Crystal record: TaTi3Se8 (P-3m1)

The starting structure is that of TiSe2 (P-3m1), with 1/4 of the Ti replaced by Ta in one ordered arrangement.

Method
PBE+D3(BJ): plane-wave DFT (VASP), gave the structure
r2SCAN: meta-GGA DFT (VASP), at the PBE+D3(BJ) geometry

Computing times, on virtual CPUs of a shared server
Method | k-points | One run
PBE+D3(BJ) (VASP) | 11×11×2 | 3.1 min on 4 CPUs
r2SCAN (VASP) | 11×11×2 | 19 min on 8 CPUs
One run is the wall time to compute the 12-atom cell from scratch, at fixed geometry with those k-points, plus any analysis of its bands, orbitals and charges, which differs between methods.

The density of states is a broadened average over interpolated bands, and can be 20% or more from the value at the Fermi level itself.

Structure
The crystal is trigonal (P-3m1). Its primitive cell in extended XYZ format, in Å:
12
Lattice="1.7362 -3.0072 0 1.7362 3.0072 0 0 0 23.6961" pbc="T T T"
Ti 0 0 5.981
Ti 0 0 11.848
Ti 0 0 17.715
Se 1.736 -1.002 1.655
Se 1.736 1.002 4.42
Se 1.736 -1.002 7.536
Se 1.736 1.002 10.29
Se 1.736 -1.002 13.406
Se 1.736 1.002 16.16
Se 1.736 -1.002 19.276
Se 1.736 1.002 22.041
Ta 0 0 0

Properties
Method | Formation energy (eV/atom) | Volume per atom (Å³) | Density of states within 0.4 eV of E_F (states/eV per atom)
PBE+D3(BJ) | −1.040 | 20.62 | 0.38
r2SCAN | n/a | n/a | 0.32

It has no band gap in PBE+D3(BJ), and the states at the Fermi level are mainly Ti d, Se p and Ta d. The tight-binding model GFN1-xTB disagrees on the density of states within 0.4 eV of E_F, giving 0.86 states/eV per atom.